Relaxed structures: BaTiO3

In BaTiO3, one O atom in 18 (site 5 of 5) was replaced by H, As or Br. All runs used one cell of 30 atoms, in which the atoms and the lattice relaxed.

BaTiO3 (C2221), relaxed in r2SCAN+D3(BJ)-ATM:
{"group": "C222_1", "cell": {"a": 5.741, "b": 9.889, "c": 13.949}, "sites": [["Ba", "4b", 0, 0.0007, 0.75], ["Ba", "8c", 0.0132, 0.3341, 0.5967], ["O", "4b", 0, 0.4802, 0.25], ["O", "8c", 0.0005, 0.1646, 0.4196], ["O", "8c", 0.2248, 0.2562, 0.2529], ["O", "8c", 0.2476, 0.0822, 0.5807], ["O", "8c", 0.2485, 0.084, 0.9193], ["Ti", "4a", 0.0248, 0, 0.5], ["Ti", "8c", 0.0217, 0.3318, 0.3462]]}

H substituting for O (site 5 of 5) in BaTiO3 (C2221), 1 in 18, spin-polarized, relaxed in r2SCAN:
30
Lattice="2.865 -4.9623 0 2.8897 4.9766 0.0053 0.0129 0.0075 13.9898" pbc="T T T"
Ti 5.651 -0.045 0.115
O 2.906 -3.317 1.08
O 1.445 -0.787 1.08
O 4.341 -0.802 1.14
Ba 2.836 1.637 1.368
Ti 2.786 -1.7 2.222
O 1.535 -2.422 3.429
O 4.129 -2.405 3.491
O 2.847 -0.184 3.491
Ba 5.738 0.005 3.537
Ti 2.887 -1.641 4.898
Ba 2.874 1.659 5.624
O 2.848 -3.32 5.856
O 1.414 -0.836 5.856
O 4.298 -0.827 5.879
Ti 5.742 0.007 6.992
O 1.44 0.832 8.124
O 4.318 0.837 8.146
O 2.884 3.321 8.146
Ba 2.873 -1.649 8.349
Ti 2.846 1.643 9.073
Ba 0.032 0.019 10.479
O 2.912 0.216 10.533
O 1.643 2.414 10.533
O 4.265 2.462 10.523
Ti 3.07 1.772 11.733
Ba 2.945 -1.608 12.662
H 1.474 0.851 12.847
O 4.365 0.849 12.867
O 2.917 3.356 12.867

H substituting for O (site 5 of 5) in BaTiO3 (C2221), 1 in 18, spin-polarized, relaxed in PBEsol:
30
Lattice="2.8452 -4.9279 0 2.8655 4.9397 0.0087 0.0212 0.0123 13.8861" pbc="T T T"
Ti 5.617 -0.042 0.113
O 2.898 -3.288 1.067
O 1.446 -0.774 1.067
O 4.309 -0.797 1.143
Ba 2.819 1.628 1.367
Ti 2.777 -1.682 2.199
O 1.519 -2.408 3.407
O 4.119 -2.395 3.469
O 2.831 -0.163 3.469
Ba 5.7 0.005 3.516
Ti 2.868 -1.629 4.848
Ba 2.854 1.648 5.584
O 2.829 -3.3 5.815
O 1.402 -0.828 5.815
O 4.271 -0.819 5.839
Ti 5.701 0.006 6.943
O 1.426 0.823 8.066
O 4.289 0.826 8.091
O 2.86 3.301 8.091
Ba 2.855 -1.637 8.283
Ti 2.826 1.632 9.019
Ba 0.037 0.021 10.401
O 4.243 2.45 10.439
O 2.887 0.199 10.462
O 1.616 2.401 10.462
Ti 3.049 1.761 11.652
Ba 2.933 -1.592 12.564
H 1.459 0.843 12.749
O 4.339 0.845 12.776
O 2.901 3.335 12.776

H substituting for O (site 5 of 5) in BaTiO3 (C2221), 1 in 18, spin-polarized, relaxed in r2SCAN+D3(BJ)-ATM:
30
Lattice="2.8581 -4.9503 0 2.8798 4.9629 0.0068 0.0166 0.0096 13.9541" pbc="T T T"
Ti 5.64 -0.044 0.113
O 2.902 -3.307 1.075
O 1.445 -0.783 1.075
O 4.33 -0.8 1.14
Ba 2.834 1.636 1.365
Ti 2.787 -1.691 2.213
O 1.533 -2.415 3.422
O 4.126 -2.4 3.482
O 2.843 -0.177 3.482
Ba 5.725 0.005 3.528
Ti 2.879 -1.638 4.882
Ba 2.866 1.655 5.61
O 2.843 -3.312 5.842
O 1.411 -0.833 5.842
O 4.288 -0.824 5.866
Ti 5.726 0.006 6.974
O 1.436 0.829 8.104
O 4.306 0.833 8.127
O 2.874 3.313 8.127
Ba 2.866 -1.645 8.326
Ti 2.839 1.639 9.052
Ba 0.033 0.019 10.452
O 2.901 0.21 10.511
O 1.632 2.407 10.511
O 4.253 2.455 10.496
Ti 3.058 1.766 11.706
Ba 2.938 -1.604 12.63
H 1.468 0.848 12.816
O 4.354 0.847 12.837
O 2.911 3.348 12.837

As substituting for O (site 5 of 5) in BaTiO3 (C2221), 1 in 18, relaxed in r2SCAN:
30
Lattice="2.8548 -5.1299 -0.0864 2.9235 5.172 -0.0336 -0.2878 0.0711 14.4991" pbc="T T T"
Ti 5.427 0.272 0.294
O 3.963 -0.807 1.04
O 2.475 -3.403 1.314
O 1.002 -0.788 1.445
Ba 2.642 2.006 1.666
Ti 2.593 -1.396 2.331
O 2.693 0.015 3.507
O 3.941 -2.247 3.574
O 1.406 -2.282 3.725
Ba 5.583 0.166 3.699
Ti 2.708 -1.712 5.042
O 4.247 -0.728 5.945
Ba 2.762 1.719 5.882
O 2.766 -3.26 5.979
O 1.33 -0.726 6.019
Ti 2.784 5.012 7.239
O 4.318 0.869 8.217
O 2.858 3.499 8.228
O 1.387 0.831 8.301
Ba 2.782 -1.869 8.527
Ti 2.796 1.458 9.392
O 2.902 0.064 10.544
O 1.673 2.412 10.619
Ba -0.085 -0.099 10.694
O 4.251 2.374 10.668
Ti 3.025 1.953 12.073
Ba 2.886 -1.627 12.841
O 2.824 3.432 12.983
O 4.216 0.887 13.195
As 1.27 0.81 13.423

As substituting for O (site 5 of 5) in BaTiO3 (C2221), 1 in 18, relaxed in r2SCAN+D3(BJ)-ATM:
30
Lattice="2.8552 -5.0164 -0.0229 2.9769 5.088 -0.0652 -0.213 -0.0652 14.3103" pbc="T T T"
Ti 5.562 0.122 0.204
O 4.047 -0.899 1.028
O 2.558 -3.481 1.338
O 1.103 -0.914 1.379
Ba 2.766 1.803 1.607
Ti 2.688 -1.548 2.25
O 3.998 -2.367 3.547
O 2.745 -0.147 3.491
Ba 5.68 0.06 3.626
O 1.437 -2.404 3.706
Ti 2.711 -1.77 4.965
Ba 2.793 1.634 5.773
O 4.323 -0.781 5.908
O 2.81 -3.314 5.96
O 1.381 -0.798 5.969
Ti 2.804 4.923 7.082
O 4.388 0.872 8.137
O 2.931 3.413 8.14
O 1.44 0.826 8.238
Ba 2.788 -1.774 8.435
Ti 2.812 1.532 9.27
Ba -0.087 -0.083 10.539
O 3.004 0.168 10.478
O 1.739 2.464 10.532
O 1.357 -2.63 10.666
Ti 3.145 1.916 11.967
Ba 2.95 -1.637 12.688
O 2.866 3.361 13.003
O 4.303 0.83 13.055
As 1.352 0.754 13.197

Br substituting for O (site 5 of 5) in BaTiO3 (C2221), 1 in 18, relaxed in r2SCAN:
30
Lattice="2.8775 -4.9839 -0.0045 3.0414 5.0786 -0.0611 -0.1592 -0.0795 14.2459" pbc="T T T"
Ti 5.602 -0.071 0.224
O 4.131 -0.927 1.04
O 2.598 -3.522 1.337
O 1.118 -0.961 1.347
Ba 2.849 1.657 1.667
Ti 2.698 -1.752 2.211
O 4.051 -2.455 3.549
O 2.771 -0.234 3.552
Ba 5.76 0.012 3.616
O 1.424 -2.493 3.692
Ti 2.722 -1.745 4.872
Ba 2.816 1.631 5.718
O 4.368 -0.795 5.95
O 2.833 -3.37 5.969
O 1.369 -0.837 5.972
Ti 5.731 -0.011 6.964
O 4.461 0.916 8.166
O 3.017 3.415 8.171
Ba 2.838 -1.681 8.328
O 1.519 0.881 8.25
Ti 2.888 1.668 9.156
Ba -0.026 -0.01 10.461
O 3.138 0.352 10.548
O 1.871 2.544 10.554
O 1.486 -2.459 10.691
Ti 3.365 1.955 11.871
Ba 3.148 -1.507 12.501
O 4.421 0.864 12.996
O 2.954 3.398 12.999
Br 1.431 0.821 13.205

Br substituting for O (site 5 of 5) in BaTiO3 (C2221), 1 in 18, relaxed in PBEsol:
30
Lattice="2.8582 -4.951 0.0015 2.9921 5.0284 -0.0764 -0.1801 -0.1085 14.1558" pbc="T T T"
Ti 5.524 -0.12 0.21
O 4.074 -0.952 1.015
O 2.57 -3.518 1.341
O 1.099 -0.971 1.338
Ba 2.795 1.607 1.659
Ti 2.638 -1.785 2.234
O 4.041 -2.452 3.531
O 2.758 -0.228 3.533
Ba 5.712 -0.005 3.596
O 1.424 -2.48 3.652
Ti 2.778 -1.695 4.881
Ba 2.835 1.637 5.67
O 2.806 -3.355 5.939
O 1.358 -0.847 5.938
O 4.301 -0.819 5.892
Ti 5.719 0.004 6.927
O 4.371 0.873 8.108
O 2.945 3.347 8.107
O 1.44 0.83 8.174
Ba 2.815 -1.676 8.286
Ti 2.835 1.638 9.077
Ba -0.049 -0.031 10.396
O 3.048 0.296 10.479
O 1.782 2.491 10.477
O 1.436 -2.475 10.585
Ti 3.28 1.888 11.769
Ba 3.072 -1.526 12.403
O 4.338 0.817 12.897
O 2.88 3.346 12.897
Br 1.376 0.797 13.124

Br substituting for O (site 5 of 5) in BaTiO3 (C2221), 1 in 18, relaxed in r2SCAN+D3(BJ)-ATM:
30
Lattice="2.8714 -4.9733 -0.0011 3.0181 5.058 -0.0686 -0.1683 -0.0944 14.2092" pbc="T T T"
Ti 5.575 -0.092 0.213
O 4.112 -0.938 1.03
O 2.594 -3.52 1.337
O 1.118 -0.964 1.339
Ba 2.83 1.637 1.664
Ti 2.681 -1.764 2.215
O 4.05 -2.455 3.546
O 2.769 -0.236 3.545
Ba 5.737 -0.002 3.605
O 1.43 -2.488 3.677
Ti 2.744 -1.732 4.876
Ba 2.822 1.63 5.699
O 4.338 -0.81 5.928
O 2.82 -3.369 5.958
O 1.362 -0.844 5.959
Ti 5.722 -0.013 6.948
O 4.419 0.893 8.142
O 2.982 3.384 8.143
O 1.483 0.857 8.218
Ba 2.831 -1.681 8.317
Ti 2.861 1.652 9.121
Ba -0.035 -0.019 10.439
O 3.092 0.325 10.52
O 1.827 2.517 10.52
O 1.46 -2.471 10.645
Ti 3.324 1.923 11.827
Ba 3.104 -1.524 12.473
O 4.387 0.844 12.952
O 2.924 3.377 12.953
Br 1.411 0.814 13.177
